Relaxed structures: Ni3AgCuIn

In Ni3AgCuIn, every Ni atom was replaced by Co or Pd. Each began in the structure of Ni3AgCuIn, and the atoms and the lattice relaxed within its symmetry.

Pd3AgCuIn (P3m1), held on the lattice of Ni3AgCuIn, relaxed in PBEsol (VASP):
{"group": "P3m1", "cell": {"a": 4.182, "c": 5.16}, "sites": [["Ag", "1c", "2/3", "1/3", 0.3299], ["Cu", "1a", 0, 0, 0.0091], ["In", "1b", "1/3", "2/3", 0.6625], ["Pd", "1a", 0, 0, 0.5044], ["Pd", "1b", "1/3", "2/3", 0.1532], ["Pd", "1c", "2/3", "1/3", 0.841]]}
